Relaxed structures: ScPb2TaO6

The crystal structure of ScPb2TaO6 was changed from Fm-3m to I4/m or P21/c. The composition was held, and the atoms and the lattice relaxed within each structure's symmetry.

ScPb2TaO6 (Fm-3m), unstable to distortion according to a learned potential, relaxed in HSE06:
{"group": "Fm-3m", "cell": {"a": 8.122}, "sites": [["O", "24e", 0, 0, 0.2564], ["Pb", "8c", 0.25, 0.25, 0.25], ["Sc", "4a", 0, 0, 0], ["Ta", "4b", 0, 0, 0.5]]}

ScPb2TaO6 (I4/m), unstable to distortion according to a learned potential, relaxed in r2SCAN:
{"group": "I4/m", "cell": {"a": 5.707, "c": 8.194}, "sites": [["O", "4e", 0, 0, 0.2568], ["O", "8h", 0.1996, 0.7138, 0.5], ["Pb", "4d", 0, 0.5, 0.25], ["Sc", "2a", 0, 0, 0], ["Ta", "2b", 0, 0, 0.5]]}

ScPb2TaO6 (P21/c), relaxed in PBEsol:
{"group": "P2_1/c", "cell": {"a": 5.728, "b": 5.71, "c": 9.883, "beta": 125.33}, "sites": [["O", "4e", 0.1975, 0.5064, 0.7569], ["O", "4e", 0.2652, 0.22, 0.5318], ["O", "4e", 0.3137, 0.7312, 0.5316], ["Pb", "4e", 0.2564, 0.514, 0.2507], ["Sc", "2a", 0, 0, 0], ["Ta", "2d", 0.5, 0, 0.5]]}

ScPb2TaO6 (P21/c), relaxed in r2SCAN:
{"group": "P2_1/c", "cell": {"a": 5.759, "b": 5.733, "c": 9.914, "beta": 125.37}, "sites": [["O", "4e", 0.1992, 0.5033, 0.7575], ["O", "4e", 0.2714, 0.2246, 0.5325], ["O", "4e", 0.3096, 0.7363, 0.5317], ["Pb", "4e", 0.2586, 0.5071, 0.2511], ["Sc", "2a", 0, 0, 0], ["Ta", "2d", 0.5, 0, 0.5]]}
